Relaxed structures: GaAlAsSb

Films of GaAlAsSb with (11-20) faces were cut to different thicknesses. Each has the bulk's composition, and bare surfaces. Indices refer to the conventional cell of the ordered crystal (P3m1). The in-plane lattice was held at the bulk's, and all atoms relaxed.

GaAlAsSb (P3m1), relaxed in PBE (Quantum ESPRESSO):
{"group": "P3m1", "cell": {"a": 4.22, "c": 13.88}, "sites": [["Al", "1b", "1/3", "2/3", 0.5149], ["Al", "1c", "2/3", "1/3", 0.7495], ["As", "1b", "1/3", "2/3", 0.6947], ["As", "1c", "2/3", "1/3", 0.9295], ["Ga", "1b", "1/3", "2/3", 0.9858], ["Ga", "1c", "2/3", "1/3", 0.2505], ["Sb", "1b", "1/3", "2/3", 0.18], ["Sb", "1c", "2/3", "1/3", 0.4432]]}

The (11-20) surface of GaAlAsSb (P3m1), 4.2 Å film, relaxed in PBE (Quantum ESPRESSO):
16
Lattice="13.881 0 0 0 7.3093 0 0 0 15.1113" pbc="T T F"
Sb 11.464 1.165 6.121
Sb 7.878 6.138 6.102
As 4.422 1.098 6.419
As 1.074 6.223 6.416
Ga 13.876 0.976 7.21
Ga 10.286 6.355 7.203
Al 6.683 0.876 7.291
Al 3.338 6.407 7.29
Al 3.338 2.752 7.822
Al 6.683 4.53 7.821
Ga 10.286 2.7 7.908
Ga 13.876 4.631 7.901
As 1.074 2.568 8.696
As 4.422 4.753 8.692
Sb 7.878 2.483 9.009
Sb 11.464 4.819 8.99

The (11-20) surface of GaAlAsSb (P3m1), 6.3 Å film, relaxed in PBE (Quantum ESPRESSO):
24
Lattice="13.881 0 0 0 7.3093 0 0 0 17.2227" pbc="T T F"
Sb 7.746 5.908 6.145
Sb 11.421 1.439 6.157
As 4.273 1.298 6.407
As 1.008 5.97 6.391
Ga 10.249 6.477 6.838
Al 6.602 0.831 6.933
Ga 0.012 0.847 6.962
Al 3.306 6.459 7.042
Al 3.604 2.302 8.611
Ga 10.595 2.274 8.611
As 1.063 2.457 8.611
Sb 7.86 2.501 8.611
As 4.376 4.814 8.611
Sb 11.458 4.861 8.611
Ga 0.329 4.966 8.611
Al 6.906 5.081 8.611
Al 3.306 6.459 10.181
Ga 0.012 0.847 10.26
Al 6.602 0.831 10.29
Ga 10.249 6.477 10.385
As 4.273 1.298 10.816
As 1.008 5.97 10.831
Sb 11.421 1.439 11.066
Sb 7.746 5.908 11.078

The (11-20) surface of GaAlAsSb (P3m1), 8.4 Å film, relaxed in PBE (Quantum ESPRESSO):
32
Lattice="13.881 0 0 0 7.3093 0 0 0 19.334" pbc="T T F"
Sb 7.749 5.957 6.045
Sb 11.438 1.39 6.097
As 4.249 1.254 6.464
As 0.982 6.017 6.478
Ga 10.222 6.496 6.883
Al 6.564 0.781 7.016
Ga 13.847 0.863 7.098
Al 3.247 6.475 7.213
Ga 10.505 2.347 8.439
Al 6.884 4.987 8.419
Al 3.586 2.371 8.579
Sb 7.809 2.468 8.635
Ga 0.246 4.911 8.589
Sb 11.407 4.864 8.628
As 1.056 2.472 8.656
As 4.373 4.82 8.651
As 4.373 1.166 10.683
Sb 11.407 1.209 10.706
Ga 0.246 1.256 10.745
As 1.056 6.126 10.678
Sb 7.809 6.122 10.699
Al 3.586 6.026 10.756
Al 6.884 1.332 10.915
Ga 10.505 6.002 10.895
Al 3.247 2.821 12.121
Ga 13.847 4.517 12.236
Al 6.564 4.436 12.318
Ga 10.222 2.842 12.451
As 0.982 2.363 12.856
As 4.249 4.909 12.87
Sb 11.438 5.045 13.237
Sb 7.749 2.302 13.289

The (11-20) surface of GaAlAsSb (P3m1), 10.6 Å film, relaxed in PBE (Quantum ESPRESSO):
40
Lattice="13.881 0 0 0 7.3093 0 0 0 21.4454" pbc="T T F"
Sb 11.433 1.408 6.103
Sb 7.722 5.936 6.06
As 4.214 1.265 6.506
As 0.969 6.006 6.51
Ga 10.209 6.503 6.829
Al 6.544 0.785 6.965
Ga 13.827 0.849 7.112
Al 3.227 6.479 7.238
Al 6.858 4.984 8.448
Ga 10.509 2.349 8.453
Sb 7.813 2.48 8.531
Sb 11.404 4.861 8.545
Al 3.549 2.372 8.631
Ga 0.233 4.916 8.631
As 1.031 2.475 8.675
As 4.355 4.809 8.667
Ga 0.241 1.211 10.723
As 4.329 1.202 10.723
Sb 11.412 1.235 10.723
Al 6.839 1.275 10.723
As 1.047 6.085 10.723
Al 3.58 6.063 10.723
Sb 7.772 6.091 10.723
Ga 10.452 6.071 10.723
Al 3.549 2.372 12.815
As 1.031 2.475 12.77
As 4.355 4.809 12.778
Ga 0.233 4.916 12.814
Sb 7.813 2.48 12.914
Sb 11.404 4.861 12.9
Ga 10.509 2.349 12.992
Al 6.858 4.984 12.998
Al 3.227 6.479 14.207
Ga 13.827 0.849 14.333
Al 6.544 0.785 14.48
Ga 10.209 6.503 14.616
As 4.214 1.265 14.939
As 0.969 6.006 14.935
Sb 11.433 1.408 15.343
Sb 7.722 5.936 15.386
